Relaxed structures: K2MgC2O6

One point defect at a time was put into K2MgC2O6: C vacancy; O vacancy; H interstitial. The perfect cell has 33 atoms. Its lattice was held, and the atoms relaxed.

K2MgC2O6 (R-3m), relaxed in PBEsol:
{"group": "R-3m", "cell": {"a": 5.152, "c": 17.22}, "sites": [["C", "6c", 0, 0, 0.4042], ["K", "6c", 0, 0, 0.2111], ["Mg", "3a", 0, 0, 0], ["O", "18h", 0.0437, 0.5219, 0.2611]]}

A neutral C vacancy in K2MgC2O6 (R-3m), 33-atom cell, spin-polarized, relaxed in PBEsol:
32
Lattice="0 2.9742 -5.7399 0 -5.9485 -5.7399 -7.7273 4.4614 0" pbc="T T T"
C -5.143 0.012 -10.256
O -6.245 0.685 -10.251
O -4.008 0.632 -10.189
K -2.576 -1.549 -9.385
K -0.007 -2.985 -7.901
K -2.576 1.46 -7.432
O -2.576 -3.159 -6.989
O -6.297 -0.677 -7.047
C -5.185 -0.025 -6.953
O -5.192 1.262 -6.983
O -6.582 3.785 -7.047
C -7.694 4.436 -6.953
O -7.686 5.724 -6.983
O -4.069 -0.676 -6.892
O -1.082 -0.676 -6.892
Mg -5.161 2.976 -5.771
Mg -2.576 -1.555 -5.721
O -2.576 0.458 -4.726
C -0.009 -2.962 -4.516
O -7.706 0.207 -4.52
O -3.711 2.108 -4.523
O -1.44 2.108 -4.523
O -6.634 2.173 -4.511
O -5.173 4.669 -4.52
O -1.144 -2.342 -4.449
K -5.082 0.021 -3.645
K -0.07 0.021 -3.645
K -5.144 2.964 -2.161
O -3.696 0.857 -1.255
O -1.455 0.857 -1.255
C -2.576 1.497 -1.236
Mg -7.718 4.463 -0.031

A neutral O vacancy in K2MgC2O6 (R-3m), 33-atom cell, relaxed in PBEsol:
32
Lattice="0 2.9742 -5.7399 0 -5.9485 -5.7399 -7.7273 4.4614 0" pbc="T T T"
C -5.156 0.021 -10.268
O -6.267 0.675 -10.2
K -2.587 -1.485 -9.371
K -0.015 -2.961 -7.838
K -2.527 1.462 -7.819
O -2.607 -3.174 -6.984
O -6.278 -0.623 -6.986
O -4.039 -0.616 -6.987
C -5.162 0.026 -6.973
O -5.165 1.322 -7.01
O -0.989 -0.705 -6.89
C -7.566 4.368 -6.9
O -7.624 5.67 -6.889
Mg -2.555 -1.479 -5.738
Mg -5.165 2.983 -5.742
Mg -0.002 2.955 -5.742
O -6.636 2.144 -4.561
O -0.007 -4.267 -4.519
C -0.022 -2.977 -4.529
O -4.031 -2.321 -4.509
O -2.594 0.211 -4.502
C -2.59 1.502 -4.52
O -1.472 2.148 -4.482
O -3.71 2.152 -4.511
O -5.169 4.674 -4.547
O -1.144 -2.343 -4.449
K -5.152 0.009 -3.668
K -0.01 0.009 -3.715
K -5.192 2.981 -2.101
O -3.745 0.845 -1.283
O -1.504 0.825 -1.233
C -2.616 1.483 -1.231

A neutral H interstitial in K2MgC2O6 (R-3m), 33-atom cell, spin-polarized, relaxed in PBEsol:
34
Lattice="0 2.9742 -5.7399 0 -5.9485 -5.7399 -7.7273 4.4614 0" pbc="T T T"
C -4.967 -0.054 -10.251
O -6.08 0.584 -10.344
K -2.404 -1.503 -9.448
K -0.025 -2.938 -7.88
K -2.586 1.547 -7.816
O -1.257 -0.574 -7.193
C -0.077 0.041 -7.205
O -2.611 -3.131 -7.081
O -0.008 1.358 -7.09
O -6.311 -0.57 -7.019
O -5.199 1.371 -7.008
O -4.082 -0.563 -6.857
C -5.192 0.074 -6.941
O -6.884 3.79 -6.301
Mg -2.52 -1.458 -5.832
H -7.51 3.206 -5.771
Mg -5.002 2.949 -5.64
O -0.776 -2.333 -4.884
C -7.478 1.397 -4.565
O -3.512 2.047 -4.578
O -3.841 -2.382 -4.506
O -7.576 0.12 -4.467
O -2.382 0.12 -4.453
C -2.394 1.414 -4.507
O -6.345 1.989 -4.37
O -1.283 2.069 -4.431
O -4.957 4.608 -4.359
K -4.984 -0.096 -3.662
K -7.569 4.449 -3.572
K -5.167 3.014 -2.053
O -3.751 0.896 -1.241
C -2.614 1.532 -1.213
O -1.512 0.88 -1.12
Mg -7.657 4.4 -0.022
